Relaxed structures: Pd5Al6

In Pd5Al6, one Al atom in 30 (12-fold site) was replaced by Si or Zn. All runs used one cell of 55 atoms, in which the atoms and the lattice relaxed.

Pd5Al6 (C2/m), relaxed in HSE06:
{"group": "C2/m", "cell": {"a": 7.434, "b": 12.643, "c": 4.264, "beta": 124.81}, "sites": [["Al", "4i", 0.2354, 0.5, 0.2366], ["Al", "8j", 0.2414, 0.3405, 0.7413], ["Pd", "2a", 0, 0, 0], ["Pd", "4g", 0, 0.33, 0], ["Pd", "4h", 0, 0.1692, 0.5]]}

Pd5Al6 (C2/m), relaxed in HISS:
{"group": "C2/m", "cell": {"a": 7.421, "b": 12.619, "c": 4.258, "beta": 124.8}, "sites": [["Al", "4i", 0.2356, 0.5, 0.2372], ["Al", "8j", 0.2415, 0.3403, 0.7414], ["Pd", "2a", 0, 0, 0], ["Pd", "4g", 0, 0.33, 0], ["Pd", "4h", 0, 0.169, 0.5]]}

Si substituting for Al (12-fold site) in Pd5Al6 (C2/m), 1 in 30, relaxed in r2SCAN:
55
Lattice="6.3788 3.0455 -6.3197 -6.3788 -3.0455 -6.3197 -8.5169 6.1156 0" pbc="T T T"
Al -4.256 1.582 -10.624
Al -0.005 1.576 -10.63
Al -8.504 4.537 -10.617
Al -4.259 4.547 -10.607
Pd -2.131 0.008 -10.497
Pd -6.38 3.056 -10.498
Pd -2.132 3.065 -10.493
Pd -6.387 6.109 -10.501
Pd -4.259 -0.002 -8.465
Pd 0.001 0.002 -8.467
Pd -8.521 3.068 -8.465
Pd -4.254 3.059 -8.456
Pd 0.002 3.051 -8.449
Pd -4.262 6.139 -8.422
Al -6.384 1.484 -8.334
Al -2.13 1.479 -8.339
Al 2.117 1.47 -8.343
Al -10.645 4.645 -8.329
Al -6.388 4.632 -8.342
Al -2.127 4.632 -8.337
Al -4.277 -1.452 -6.32
Al -8.508 -1.382 -6.32
Al -4.261 1.427 -6.32
Al -0.013 1.438 -6.32
Al -8.515 1.467 -6.32
Pd 2.201 3.003 -6.32
Pd -10.647 3.068 -6.32
Pd -6.368 3.073 -6.32
Pd -2.135 3.06 -6.32
Al -8.509 4.68 -6.32
Al -4.25 4.678 -6.32
Al 0.022 4.654 -6.32
Si -4.274 7.524 -6.32
Al -0.006 7.541 -6.32
Pd -2.227 9.11 -6.32
Al -6.384 1.484 -4.305
Al -2.13 1.479 -4.3
Al 2.117 1.47 -4.297
Al -10.645 4.645 -4.311
Al -6.388 4.632 -4.298
Al -2.127 4.632 -4.303
Pd -4.259 -0.002 -4.175
Pd 0.001 0.002 -4.173
Pd -8.521 3.068 -4.175
Pd -4.254 3.059 -4.183
Pd 0.002 3.051 -4.19
Pd -4.262 6.139 -4.217
Pd -2.131 0.008 -2.142
Pd -6.38 3.056 -2.141
Pd -2.132 3.065 -2.147
Pd -6.387 6.109 -2.139
Al -4.256 1.582 -2.015
Al -0.005 1.576 -2.01
Al -8.504 4.537 -2.023
Al -4.259 4.547 -2.033

Si substituting for Al (12-fold site) in Pd5Al6 (C2/m), 1 in 30, relaxed in PBEsol:
55
Lattice="6.3633 3.036 -6.2997 -6.3633 -3.036 -6.2997 -8.4946 6.0933 0" pbc="T T T"
Al -4.245 1.58 -10.596
Al -0.006 1.575 -10.601
Al -8.48 4.515 -10.588
Al -4.248 4.526 -10.577
Pd -2.127 0.005 -10.473
Pd -6.362 3.045 -10.451
Pd -6.37 6.088 -10.472
Pd -2.127 3.055 -10.446
Pd -4.248 -0.004 -8.451
Pd -0.001 0 -8.453
Pd -4.242 3.046 -8.423
Pd 0.001 3.041 -8.418
Pd -8.498 3.057 -8.431
Pd -4.25 6.119 -8.407
Al -6.367 1.473 -8.302
Al -2.124 1.468 -8.308
Al 2.109 1.459 -8.311
Al -10.618 4.632 -8.298
Al -6.37 4.62 -8.31
Al -2.122 4.622 -8.305
Al -8.488 -1.375 -6.3
Al -4.268 -1.443 -6.3
Al -4.247 1.417 -6.3
Al -0.011 1.428 -6.3
Al -8.493 1.456 -6.3
Pd -2.128 3.049 -6.3
Pd 2.193 2.995 -6.3
Pd -10.622 3.055 -6.3
Pd -6.351 3.06 -6.3
Al 0.022 4.644 -6.3
Al -8.488 4.666 -6.3
Al -4.239 4.667 -6.3
Si -4.261 7.502 -6.3
Al -0.006 7.51 -6.3
Pd -2.218 9.08 -6.3
Al -6.367 1.473 -4.297
Al -2.124 1.468 -4.291
Al 2.109 1.459 -4.289
Al -10.618 4.632 -4.301
Al -6.37 4.62 -4.29
Al -2.122 4.622 -4.294
Pd -4.242 3.046 -4.176
Pd 0.001 3.041 -4.181
Pd -8.498 3.057 -4.168
Pd -4.25 6.119 -4.192
Pd -4.248 -0.004 -4.148
Pd -0.001 0 -4.146
Pd -2.127 3.055 -2.153
Pd -2.127 0.005 -2.126
Pd -6.362 3.045 -2.148
Pd -6.37 6.088 -2.127
Al -4.245 1.58 -2.003
Al -0.006 1.575 -1.999
Al -8.48 4.515 -2.011
Al -4.248 4.526 -2.022

Si substituting for Al (12-fold site) in Pd5Al6 (C2/m), 1 in 30, relaxed in HSE06:
55
Lattice="6.3844 3.0422 -6.3147 -6.3844 -3.0422 -6.3147 -8.5286 6.1178 0" pbc="T T T"
Al -4.263 1.585 -10.617
Al -0.004 1.578 -10.624
Al -8.516 4.539 -10.611
Al -4.265 4.547 -10.599
Pd -2.134 0.015 -10.484
Pd -6.388 3.058 -10.488
Pd -2.136 3.064 -10.484
Pd -6.396 6.108 -10.49
Pd -4.263 -0.002 -8.46
Pd 0.001 0.002 -8.462
Pd -8.533 3.072 -8.462
Pd -4.259 3.059 -8.451
Pd 0.001 3.05 -8.443
Pd -4.27 6.14 -8.416
Al -6.392 1.485 -8.325
Al -2.133 1.479 -8.331
Al 2.119 1.466 -8.332
Al -6.397 4.634 -8.333
Al -2.13 4.633 -8.329
Al -10.658 4.651 -8.318
Al -4.282 -1.451 -6.315
Al -8.514 -1.38 -6.315
Al -4.27 1.424 -6.315
Al -0.017 1.438 -6.315
Al -8.525 1.473 -6.315
Pd 2.207 2.998 -6.315
Pd -10.66 3.073 -6.315
Pd -6.371 3.076 -6.315
Pd -2.144 3.062 -6.315
Al -8.517 4.681 -6.315
Al -4.254 4.684 -6.315
Al 0.023 4.651 -6.315
Si -4.285 7.525 -6.315
Al -0.008 7.539 -6.315
Pd -2.239 9.105 -6.315
Al -6.392 1.485 -4.304
Al -2.133 1.479 -4.298
Al 2.119 1.466 -4.297
Al -6.397 4.634 -4.297
Al -2.13 4.633 -4.3
Al -10.658 4.651 -4.311
Pd -4.263 -0.002 -4.169
Pd 0.001 0.002 -4.168
Pd 0.001 3.05 -4.187
Pd -8.533 3.072 -4.168
Pd -4.259 3.059 -4.178
Pd -4.27 6.14 -4.214
Pd -2.134 0.015 -2.146
Pd -6.388 3.058 -2.141
Pd -2.136 3.064 -2.145
Pd -6.396 6.108 -2.139
Al -4.263 1.585 -2.012
Al -0.004 1.578 -2.006
Al -8.516 4.539 -2.018
Al -4.265 4.547 -2.031

Si substituting for Al (12-fold site) in Pd5Al6 (C2/m), 1 in 30, relaxed in HISS:
55
Lattice="6.3759 3.0337 -6.3049 -6.3759 -3.0337 -6.3049 -8.5191 6.1047 0" pbc="T T T"
Al -4.259 1.582 -10.598
Al -0.004 1.574 -10.606
Al -8.508 4.53 -10.594
Al -4.261 4.538 -10.58
Pd -2.131 0.014 -10.472
Pd -6.382 3.052 -10.472
Pd -2.134 3.056 -10.468
Pd -6.39 6.095 -10.476
Pd -4.257 0 -8.448
Pd 0.002 0.003 -8.448
Pd 0.001 3.042 -8.428
Pd -8.523 3.067 -8.448
Pd -4.255 3.054 -8.436
Pd -4.267 6.126 -8.403
Al -6.384 1.483 -8.314
Al -2.13 1.477 -8.322
Al 2.118 1.463 -8.32
Al -10.646 4.641 -8.306
Al -6.391 4.622 -8.323
Al -2.128 4.619 -8.32
Al -8.501 -1.378 -6.305
Al -4.275 -1.449 -6.305
Al -4.267 1.422 -6.305
Al -0.022 1.437 -6.305
Al -8.516 1.473 -6.305
Pd 2.2 2.991 -6.305
Pd -10.647 3.067 -6.305
Pd -6.362 3.071 -6.305
Pd -2.143 3.056 -6.305
Al 0.023 4.637 -6.305
Al -8.506 4.67 -6.305
Al -4.249 4.677 -6.305
Si -4.282 7.51 -6.305
Al -0.007 7.523 -6.305
Pd -2.234 9.082 -6.305
Al -6.384 1.483 -4.296
Al -2.13 1.477 -4.288
Al 2.118 1.463 -4.29
Al -10.646 4.641 -4.304
Al -6.391 4.622 -4.287
Al -2.128 4.619 -4.29
Pd -4.257 0 -4.162
Pd 0.002 0.003 -4.161
Pd 0.001 3.042 -4.182
Pd -8.523 3.067 -4.162
Pd -4.255 3.054 -4.174
Pd -4.267 6.126 -4.206
Pd -2.131 0.014 -2.138
Pd -6.382 3.052 -2.137
Pd -2.134 3.056 -2.141
Pd -6.39 6.095 -2.134
Al -4.259 1.582 -2.012
Al -0.004 1.574 -2.004
Al -8.508 4.53 -2.015
Al -4.261 4.538 -2.03

Zn substituting for Al (12-fold site) in Pd5Al6 (C2/m), 1 in 30, relaxed in r2SCAN:
55
Lattice="6.3759 3.0494 -6.3157 -6.3759 -3.0494 -6.3157 -8.5146 6.1268 0" pbc="T T T"
Al -4.256 1.591 -10.61
Al -0.007 1.585 -10.609
Al -8.536 4.542 -10.632
Al -4.261 4.536 -10.622
Pd -2.125 0.007 -10.504
Pd -6.391 3.07 -10.485
Pd -2.133 3.064 -10.483
Pd -6.399 6.124 -10.506
Pd -4.252 0.004 -8.466
Pd -8.508 6.128 -8.463
Pd -4.26 6.091 -8.508
Pd -8.502 3.072 -8.441
Pd -4.259 3.064 -8.444
Pd -0.001 3.053 -8.447
Al -6.379 1.484 -8.335
Al -2.127 1.474 -8.339
Al 2.15 1.468 -8.313
Al -6.387 4.648 -8.333
Al -2.131 4.64 -8.331
Al -10.638 4.657 -8.338
Pd -6.351 -3.011 -6.316
Al -8.505 -1.432 -6.316
Al -4.247 -1.425 -6.316
Al -8.511 1.447 -6.316
Al -4.251 1.444 -6.316
Al -0.003 1.435 -6.316
Pd -10.642 3.075 -6.316
Pd -6.381 3.063 -6.316
Pd -2.126 3.056 -6.316
Pd 2.094 3.091 -6.316
Al -8.512 4.689 -6.316
Al -4.256 4.706 -6.316
Al -0.006 4.683 -6.316
Zn -4.265 7.521 -6.316
Al -0.019 7.556 -6.316
Al -6.379 1.484 -4.296
Al -2.127 1.474 -4.292
Al 2.15 1.468 -4.318
Al -6.387 4.648 -4.298
Al -2.131 4.64 -4.3
Al -10.638 4.657 -4.293
Pd -4.252 0.004 -4.165
Pd -8.502 3.072 -4.19
Pd -4.259 3.064 -4.188
Pd -0.001 3.053 -4.184
Pd -8.508 6.128 -4.168
Pd -4.26 6.091 -4.123
Pd -2.125 0.007 -2.127
Pd -6.391 3.07 -2.146
Pd -2.133 3.064 -2.149
Pd -6.399 6.124 -2.126
Al -4.256 1.591 -2.021
Al -0.007 1.585 -2.022
Al -8.536 4.542 -2
Al -4.261 4.536 -2.009

Zn substituting for Al (12-fold site) in Pd5Al6 (C2/m), 1 in 30, relaxed in PBEsol:
55
Lattice="6.3617 3.0371 -6.2977 -6.3617 -3.0371 -6.2977 -8.4945 6.0997 0" pbc="T T T"
Al -4.247 1.589 -10.584
Al -0.005 1.582 -10.583
Al -8.521 4.516 -10.613
Al -4.25 4.511 -10.598
Pd -2.12 0.007 -10.478
Pd -6.384 6.098 -10.479
Pd -2.127 3.049 -10.441
Pd -6.377 3.058 -10.443
Pd -4.242 0.002 -8.456
Pd -8.487 6.1 -8.452
Pd -4.25 6.064 -8.497
Pd 0 3.038 -8.418
Pd -8.482 3.059 -8.414
Pd -4.249 3.052 -8.414
Al -6.364 1.473 -8.307
Al -2.123 1.463 -8.31
Al 2.149 1.456 -8.278
Al -10.613 4.64 -8.308
Al -6.372 4.63 -8.305
Al -2.125 4.623 -8.304
Pd -6.335 -2.999 -6.298
Al -8.487 -1.429 -6.298
Al -4.236 -1.415 -6.298
Al -8.489 1.436 -6.298
Al -4.241 1.432 -6.298
Al -0.005 1.425 -6.298
Pd -6.366 3.049 -6.298
Pd -2.123 3.044 -6.298
Pd -10.615 3.061 -6.298
Pd 2.087 3.079 -6.298
Al -8.491 4.673 -6.298
Al -4.247 4.699 -6.298
Al -0.008 4.667 -6.298
Zn -4.255 7.486 -6.298
Al -0.014 7.522 -6.298
Al -6.364 1.473 -4.288
Al -2.123 1.463 -4.285
Al 2.149 1.456 -4.318
Al -10.613 4.64 -4.287
Al -6.372 4.63 -4.29
Al -2.125 4.623 -4.291
Pd 0 3.038 -4.177
Pd -8.482 3.059 -4.181
Pd -4.249 3.052 -4.181
Pd -4.242 0.002 -4.139
Pd -8.487 6.1 -4.143
Pd -4.25 6.064 -4.098
Pd -2.127 3.049 -2.155
Pd -6.377 3.058 -2.152
Pd -2.12 0.007 -2.117
Pd -6.384 6.098 -2.117
Al -4.247 1.589 -2.011
Al -0.005 1.582 -2.012
Al -8.521 4.516 -1.982
Al -4.25 4.511 -1.997

Zn substituting for Al (12-fold site) in Pd5Al6 (C2/m), 1 in 30, relaxed in HSE06:
55
Lattice="6.3806 3.0472 -6.3155 -6.3806 -3.0472 -6.3155 -8.524 6.129 0" pbc="T T T"
Al -4.259 1.593 -10.612
Al -0.006 1.587 -10.61
Al -8.548 4.544 -10.629
Al -4.267 4.533 -10.627
Pd -2.125 0.013 -10.496
Pd -6.399 3.071 -10.485
Pd -2.136 3.063 -10.482
Pd -6.408 6.125 -10.507
Pd -4.256 0.008 -8.466
Pd -0.001 3.053 -8.45
Pd -8.515 6.131 -8.462
Pd -4.266 6.086 -8.517
Pd -8.51 3.073 -8.44
Pd -4.266 3.064 -8.447
Al -6.386 1.485 -8.333
Al -2.129 1.474 -8.335
Al 2.154 1.468 -8.316
Al -2.136 4.641 -8.33
Al -10.649 4.661 -8.337
Al -6.395 4.65 -8.332
Pd -6.347 -3.005 -6.316
Al -8.51 -1.437 -6.316
Al -4.246 -1.419 -6.316
Al -8.52 1.448 -6.316
Al -4.255 1.449 -6.316
Al -0.004 1.436 -6.316
Pd -10.654 3.079 -6.316
Pd -6.391 3.064 -6.316
Pd -2.125 3.057 -6.316
Pd 2.087 3.093 -6.316
Al -8.52 4.691 -6.316
Al -4.261 4.701 -6.316
Al -0.008 4.684 -6.316
Zn -4.272 7.522 -6.316
Al -0.024 7.554 -6.316
Al -6.386 1.485 -4.298
Al -2.129 1.474 -4.296
Al 2.154 1.468 -4.315
Al -2.136 4.641 -4.301
Al -10.649 4.661 -4.294
Al -6.395 4.65 -4.299
Pd -4.256 0.008 -4.165
Pd -8.51 3.073 -4.191
Pd -4.266 3.064 -4.184
Pd -0.001 3.053 -4.181
Pd -8.515 6.131 -4.169
Pd -4.266 6.086 -4.114
Pd -2.125 0.013 -2.135
Pd -6.399 3.071 -2.147
Pd -2.136 3.063 -2.149
Pd -6.408 6.125 -2.124
Al -4.259 1.593 -2.019
Al -0.006 1.587 -2.021
Al -8.548 4.544 -2.002
Al -4.267 4.533 -2.004

Zn substituting for Al (12-fold site) in Pd5Al6 (C2/m), 1 in 30, relaxed in HISS:
55
Lattice="6.3685 3.0434 -6.3017 -6.3685 -3.0434 -6.3017 -8.5086 6.1227 0" pbc="T T T"
Al -4.251 1.591 -10.587
Al -0.006 1.584 -10.584
Al -8.532 4.54 -10.603
Al -4.259 4.529 -10.6
Pd -2.121 0.013 -10.475
Pd -6.387 3.068 -10.461
Pd -2.132 3.06 -10.458
Pd -6.396 6.118 -10.487
Pd -4.259 6.081 -8.497
Pd -4.248 0.008 -8.448
Pd -0.001 3.05 -8.429
Pd -8.495 3.07 -8.419
Pd -4.258 3.061 -8.426
Pd -8.5 6.125 -8.445
Al -6.374 1.484 -8.317
Al -2.125 1.473 -8.319
Al 2.15 1.466 -8.301
Al -6.383 4.645 -8.316
Al -2.132 4.636 -8.314
Al -10.629 4.656 -8.321
Pd -6.338 -3.002 -6.302
Al -8.494 -1.434 -6.302
Al -4.239 -1.419 -6.302
Al -8.505 1.448 -6.302
Al -4.247 1.448 -6.302
Al -0.004 1.435 -6.302
Pd -10.635 3.076 -6.302
Pd -6.379 3.061 -6.302
Pd -2.121 3.053 -6.302
Pd 2.086 3.089 -6.302
Al -8.504 4.686 -6.302
Al -4.253 4.694 -6.302
Al -0.007 4.677 -6.302
Zn -4.265 7.516 -6.302
Al -0.026 7.547 -6.302
Al -6.374 1.484 -4.287
Al -2.125 1.473 -4.285
Al 2.15 1.466 -4.303
Al -6.383 4.645 -4.288
Al -2.132 4.636 -4.289
Al -10.629 4.656 -4.283
Pd -4.248 0.008 -4.155
Pd -0.001 3.05 -4.175
Pd -8.495 3.07 -4.185
Pd -4.258 3.061 -4.177
Pd -8.5 6.125 -4.159
Pd -4.259 6.081 -4.106
Pd -2.121 0.013 -2.128
Pd -6.387 3.068 -2.142
Pd -2.132 3.06 -2.145
Pd -6.396 6.118 -2.116
Al -4.251 1.591 -2.017
Al -0.006 1.584 -2.019
Al -8.532 4.54 -2
Al -4.259 4.529 -2.003
